Computed properties of HfW3Mo2N6 (P3m1)

HfW3Mo2N6 was modelled from TiW3Mo2N6 (P3m1; itself made from WN by substitution) by replacing Ti by Hf.

The geometry is from PBE (VASP, 520 eV cutoff) under symmetry constraints. Values from the machine-learned potential MACE-MPA-0 follow a separate relaxation.

Computing times, on virtual CPUs of a shared server
Method | k-points | One run
PBE (VASP) | 12×12×2 | 3.1 min on 4 CPUs
r2SCAN (VASP) | 12×12×2 | 4.3 min on 12 CPUs
MACE-MPA-0 | n/a | 1 s on 1 CPU
One run is the wall time to compute the 12-atom cell from scratch, at fixed geometry with those k-points, plus any analysis of its bands, orbitals and charges, which differs between methods.

The density of states is a broadened average over interpolated bands, and can be 20% or more from the value at the Fermi level itself.

Method | Formation energy (eV/atom) | Volume per atom (Å³) | Bulk modulus (GPa) | Density of states within 0.4 eV of E_F (states/eV per atom)
PBE | −0.257 | 12.39 | n/a | 0.62
MACE-MPA-0 | −0.347 | 12.26 | 198 | n/a

It has no band gap in PBE, and the states at the Fermi level are mainly W d and Mo d.

At 0 K, MACE-MPA-0 finds it unstable, with imaginary vibration in a supercell of 48 atoms (down to 48i cm⁻¹).

The crystal is trigonal (P3m1). Its primitive cell in extended XYZ format, in Å:
12
Lattice="3.0343 0 0 -1.5172 2.6278 0 0 0 18.6512" pbc="T T T"
N 0 1.752 0.23
N 1.517 0.876 3.26
N 0 1.752 6.358
N 1.517 0.876 9.44
N 0 1.752 12.596
N 1.517 0.876 15.768
Hf 0 1.752 14.66
Mo 0 1.752 2.221
Mo 1.517 0.876 5.237
W 0 1.752 8.325
W 1.517 0.876 11.422
W 1.517 0.876 17.728